Relaxed structures from a DFT study of K on In's site in InAs (F-43m)

They can include metastable forms and reference structures, such as a clean host or a free molecule. Learned potentials proposed many of the starting structures, and made any amorphous part.

A periodic cell (As27In26K, charge -1, atomic moments summing to 0.6 μB), relaxed in HSE06:
54
Lattice="9.1235 0 -9.1235 0 9.1235 -9.1235 9.1235 9.1235 0" pbc="T T T"
As 10.393 10.455 -16.93
As 13.546 13.499 -16.752
As 15.993 16.187 -15.995
In 12.077 9.258 -15.318
In 15.187 12.147 -15.185
In 12.178 15.173 -15.239
In 9.093 5.993 -15.003
As 13.809 16.7 -13.812
As 10.646 7.659 -13.696
As 13.677 10.593 -13.683
As 7.66 10.779 -13.651
As 10.653 13.653 -13.738
As 16.755 13.514 -13.561
In 12.163 6.14 -12.156
In 9.12 9.159 -12.16
In 12.194 12.177 -12.193
In 15.245 15.179 -12.181
In 15.313 9.266 -12.077
As 10.866 16.797 -10.852
As 10.66 4.563 -10.656
As 7.611 7.613 -10.658
As 4.605 10.708 -10.69
As 13.735 13.664 -10.661
As 13.701 7.658 -10.64
As 10.641 10.7 -10.638
As 7.654 13.847 -10.617
As 16.915 10.491 -10.406
In 6.199 3.041 -9.214
In 3.122 6.171 -9.244
In 6.097 9.17 -9.154
In 14.991 5.973 -9.088
In 9.141 6.088 -9.133
In 12.167 9.159 -9.116
In 2.885 11.998 -9.129
In 9.123 12.241 -9.115
K 8.793 17.12 -8.872
As 13.652 10.788 -7.663
As 10.624 13.851 -7.653
As 7.606 4.602 -7.6
As 10.662 7.616 -7.607
As 4.563 7.674 -7.622
As 7.623 10.679 -7.613
In 9.214 3.019 -6.207
In 6.095 0.288 -6.099
In 3.022 3.194 -6.117
In 6.115 6.187 -6.097
In 9.165 9.171 -6.084
As 4.582 4.66 -4.575
As 10.701 10.71 -4.597
As 7.634 7.676 -4.546
In 3.203 0.059 -3.194
In 9.259 6.165 -3.111
In 6.123 3.189 -3.015
In 0.008 2.893 -2.898

A periodic cell (As27In26K), relaxed in DD-RSH-CAM:
54
Lattice="9.1235 0 -9.1235 0 9.1235 -9.1235 9.1235 9.1235 0" pbc="T T T"
As 10.372 10.413 -17.035
As 13.661 13.631 -16.738
As 16.405 16.884 -16.398
In 12.023 9.282 -15.318
In 15.175 12.15 -15.177
In 12.069 15.06 -15.25
In 8.971 6.214 -15.119
As 10.593 13.409 -13.835
As 10.62 7.689 -13.694
As 13.696 10.558 -13.703
As 16.733 13.629 -13.659
As 7.496 10.696 -13.581
As 13.329 16.444 -13.33
In 12.184 12.094 -12.191
In 12.137 6.205 -12.135
In 9.083 9.148 -12.143
In 15.246 15.06 -12.066
In 9.011 3.018 -12.01
In 15.313 9.279 -12.029
As 11.521 16.415 -11.523
As 10.648 4.591 -10.65
As 7.582 7.588 -10.63
As 13.695 7.687 -10.619
As 10.614 10.668 -10.618
As 13.831 13.403 -10.598
As 7.726 13.988 -10.586
As 4.69 10.893 -10.538
As 17.034 10.408 -10.381
K 9.396 16.897 -9.378
In 3.364 6.033 -9.243
In 9.107 6.053 -9.109
In 12.142 9.148 -9.087
In 6.113 9.162 -9.123
In 9.151 12.28 -9.139
In 6.252 2.798 -9.043
In 12.008 3.019 -9.01
In 15.131 6.217 -8.971
As 10.593 13.993 -7.721
As 7.571 4.55 -7.577
As 10.629 7.587 -7.587
As 4.558 7.694 -7.605
As 7.635 10.729 -7.625
As 13.575 10.7 -7.503
In 9.04 2.805 -6.25
In 2.979 3.326 -6.166
In 6.091 6.165 -6.086
In 9.136 9.159 -6.104
In 5.756 0.076 -5.764
As 10.547 10.89 -4.681
As 7.612 7.691 -4.555
As 4.548 4.7 -4.542
In 9.246 6.033 -3.352
In 3.051 0.619 -3.039
In 6.175 3.324 -2.973

A periodic cell (As27In26K, charge -2), relaxed in DD-RSH-CAM:
54
Lattice="9.1235 0 -9.1235 0 9.1235 -9.1235 9.1235 9.1235 0" pbc="T T T"
K 17.653 17.433 -17.823
As 10.441 10.492 -16.909
As 13.568 13.559 -16.781
As 15.924 15.901 -15.916
In 12.117 9.265 -15.316
In 9.231 12.154 -15.314
In 15.211 12.212 -15.207
In 12.226 15.222 -15.219
As 10.683 7.65 -13.727
As 13.699 10.643 -13.711
As 7.645 10.711 -13.728
As 10.664 13.697 -13.738
As 13.666 16.818 -13.677
As 16.798 13.598 -13.615
In 15.233 15.233 -12.25
In 12.194 6.137 -12.174
In 9.137 9.155 -12.203
In 12.2 12.201 -12.201
In 9.278 15.311 -12.185
In 9.117 2.967 -12.073
In 15.312 9.285 -12.121
As 10.674 4.587 -10.665
As 7.615 7.632 -10.68
As 13.745 7.656 -10.668
As 4.577 10.704 -10.676
As 10.67 10.676 -10.666
As 13.743 13.713 -10.688
As 7.67 13.773 -10.687
As 10.653 16.857 -10.618
As 16.891 10.573 -10.485
In 3.091 6.181 -9.261
In 6.184 3.068 -9.23
In 6.096 9.173 -9.156
In 12.031 2.92 -9.11
In 9.151 6.115 -9.146
In 12.209 9.16 -9.13
In 9.152 12.221 -9.139
As 13.74 10.723 -7.652
As 10.714 13.766 -7.67
As 7.628 4.607 -7.614
As 10.681 7.636 -7.613
As 4.572 7.662 -7.628
As 7.63 10.689 -7.621
In 6.09 0.057 -6.093
In 3.082 3.107 -6.118
In 6.139 6.183 -6.102
In 9.174 9.184 -6.085
In 0.046 6.017 -6.017
As 4.608 4.634 -4.588
As 10.695 10.711 -4.567
As 7.653 7.677 -4.545
In 6.131 3.104 -3.058
In 3.037 0.013 -3.028
In 5.971 5.973 -0.016

A periodic cell (As27In26K, charge -1, atomic moments summing to 0.6 μB), relaxed in DD-RSH-CAM:
54
Lattice="9.1235 0 -9.1235 0 9.1235 -9.1235 9.1235 9.1235 0" pbc="T T T"
In 12.034 12.026 -18.236
As 10.445 10.483 -16.895
As 13.566 13.538 -16.748
As 16.053 16.236 -16.047
In 12.102 9.244 -15.299
In 9.236 12.15 -15.315
In 15.188 12.15 -15.191
In 9.104 5.992 -15.022
As 13.785 16.739 -13.786
As 10.658 7.647 -13.696
As 13.677 10.605 -13.687
As 10.665 13.674 -13.734
As 7.673 10.781 -13.646
As 16.746 13.536 -13.573
In 6.112 6.077 -12.19
In 12.161 6.11 -12.156
In 9.126 9.144 -12.167
In 12.188 12.181 -12.192
In 15.289 9.249 -12.103
As 10.854 16.778 -10.836
As 10.651 4.551 -10.655
As 7.612 7.614 -10.655
As 13.699 7.646 -10.654
As 4.603 10.705 -10.677
As 13.73 13.674 -10.672
As 10.646 10.687 -10.644
As 7.664 13.832 -10.615
As 16.88 10.5 -10.452
In 3.113 6.154 -9.233
In 15.308 12.158 -9.232
In 15.029 5.99 -9.099
In 9.13 6.075 -9.133
In 12.17 9.144 -9.123
In 6.083 9.151 -9.147
In 9.124 12.213 -9.117
K 8.82 17.29 -8.845
As 13.651 10.779 -7.672
As 10.621 13.829 -7.656
As 7.608 4.572 -7.606
As 4.562 7.649 -7.609
As 10.651 7.614 -7.615
As 7.613 10.666 -7.613
In 6.068 0.292 -6.063
In 3.015 3.171 -6.122
In 6.115 6.143 -6.101
In 12.187 6.08 -6.11
In 9.149 9.153 -6.082
As 4.58 4.628 -4.573
As 7.616 7.654 -4.552
As 10.683 10.701 -4.6
In 3.173 0.061 -3.166
In 9.247 6.161 -3.105
In 6.129 3.173 -3.004
In 9.114 12.026 -2.917

A periodic cell (As27In26K, charge -1, atomic moments summing to 0.6 μB), relaxed in HSE06:
54
Lattice="9.1235 0 -9.1235 0 9.1235 -9.1235 9.1235 9.1235 0" pbc="T T T"
In 12.038 12.033 -18.235
As 10.437 10.486 -16.908
As 13.574 13.543 -16.75
As 16.04 16.215 -16.039
In 12.096 9.25 -15.304
In 9.233 12.152 -15.315
In 15.189 12.155 -15.191
In 9.108 6 -15.028
As 13.777 16.732 -13.778
As 10.656 7.652 -13.696
As 13.679 10.603 -13.687
As 7.669 10.773 -13.653
As 10.661 13.674 -13.731
As 16.748 13.545 -13.58
In 12.163 6.12 -12.158
In 9.124 9.149 -12.163
In 12.192 12.183 -12.195
In 15.236 15.196 -12.187
In 15.297 9.255 -12.098
In 18.235 12.034 -12.044
As 10.85 16.78 -10.835
As 10.656 4.553 -10.659
As 7.613 7.61 -10.655
As 13.699 7.652 -10.652
As 4.602 10.704 -10.674
As 13.729 13.673 -10.666
As 10.647 10.692 -10.646
As 7.659 13.826 -10.62
As 16.894 10.5 -10.444
In 3.11 6.158 -9.234
In 15.311 12.16 -9.229
In 15.03 5.995 -9.105
In 9.134 6.073 -9.133
In 12.167 9.149 -9.12
In 6.088 9.153 -9.147
In 9.124 12.219 -9.117
K 8.817 17.233 -8.849
As 13.656 10.774 -7.668
As 10.626 13.827 -7.654
As 7.605 4.577 -7.604
As 10.654 7.612 -7.614
As 4.561 7.653 -7.614
As 7.616 10.669 -7.614
In 6.069 0.273 -6.066
In 3.017 3.167 -6.119
In 12.186 6.074 -6.11
In 6.113 6.153 -6.1
In 9.151 9.155 -6.083
As 4.579 4.631 -4.574
As 7.621 7.656 -4.551
As 10.68 10.701 -4.596
In 3.168 0.067 -3.16
In 9.246 6.162 -3.098
In 6.125 3.168 -3.01
